Crystal record: Rb4Al3GaO8 (P-4m2)

Rb4Al3GaO8 was built from CsAlO2 (Fd-3m) by replacing Cs by Rb, then replacing 25% of the Al by Ga in an ordered pattern.

PBEsol: plane-wave DFT (VASP), gave the structure
SevenNet-0+D3(BJ): machine-learned potential, relaxed for itself

Computing times, on virtual CPUs of a shared server
Method | k-points | One run
PBEsol (VASP) | 4×4×3 | 4.1 min on 1 CPU
SevenNet-0+D3(BJ) | n/a | under 1 s on 1 CPU
One run is the wall time to compute the 16-atom cell from scratch, at fixed geometry with those k-points, plus any analysis of its bands, orbitals and charges, which differs between methods.

A machine-learned potential finds that this structure, once disturbed, distorts and gains at least 33 meV per atom.

data_Rb4Al3GaO8
_symmetry_space_group_name_H-M 'P-4m2'
_symmetry_Int_Tables_number 115
_cell_length_a 5.734
_cell_length_b 5.734
_cell_length_c 8.137
_cell_angle_alpha 90
_cell_angle_beta 90
_cell_angle_gamma 90
loop_
_atom_site_label
_atom_site_fract_x
_atom_site_fract_y
_atom_site_fract_z
O1 0.2538 0 0.3682
O2 0.5 0.2493 0.1214
Ga1 0 0 0.5
Al1 0.5 0.5 0
Al2 0.5 0 0.2439
Rb1 0 0.5 0.2462
Rb2 0 0 0
Rb3 0.5 0.5 0.5

Property | PBEsol | SevenNet-0+D3(BJ)
Band gap (eV) | 3.17 | n/a
Formation energy (eV/atom) | −2.381 | −2.425
Volume per atom (Å³) | 16.72 | 16.88
Harmonic-mean electron mass (m_e) | 0.377 | n/a

In PBEsol the gap is nearly direct in this ordered cell; the valence edge is mainly O p; the conduction edge is mainly O s and Rb s.

At 0 K, SevenNet-0+D3(BJ) finds it unstable, with imaginary vibration at the zone centre (down to 149i cm⁻¹).